Relaxed structures: Ni7Sn3

In Ni7Sn3, every Ni atom was replaced by Co or Cu. Each began in the structure of Ni7Sn3, and the atoms and the lattice relaxed within its symmetry.

Ni7Sn3 (C2/m), relaxed in r2SCAN:
{"group": "C2/m", "cell": {"a": 13.653, "b": 3.777, "c": 5.263, "beta": 103.85}, "sites": [["Ni", "2a", 0, 0, 0], ["Ni", "4i", 0.0952, 0.5, 0.3134], ["Ni", "4i", 0.0996, 0.5, 0.8215], ["Ni", "4i", 0.1964, 0, 0.6251], ["Sn", "2c", 0, 0, 0.5], ["Sn", "4i", 0.1926, 0, 0.1412]]}

Cu7Sn3 (C2/m), held on the lattice of Ni7Sn3, relaxed in PBEsol:
{"group": "C2/m", "cell": {"a": 13.613, "b": 3.763, "c": 5.245, "beta": 103.86}, "sites": [["Cu", "2a", 0, 0, 0], ["Cu", "4i", 0.0961, 0.5, 0.8103], ["Cu", "4i", 0.0978, 0.5, 0.311], ["Cu", "4i", 0.198, 0, 0.6117], ["Sn", "2c", 0, 0, 0.5], ["Sn", "4i", 0.1933, 0, 0.1252]]}

Cu7Sn3 (C2/m), held on the lattice of Ni7Sn3, relaxed in r2SCAN:
{"group": "C2/m", "cell": {"a": 13.653, "b": 3.777, "c": 5.263, "beta": 103.86}, "sites": [["Cu", "2a", 0, 0, 0], ["Cu", "4i", 0.0963, 0.5, 0.8107], ["Cu", "4i", 0.0975, 0.5, 0.3106], ["Cu", "4i", 0.198, 0, 0.6117], ["Sn", "2c", 0, 0, 0.5], ["Sn", "4i", 0.1934, 0, 0.1254]]}
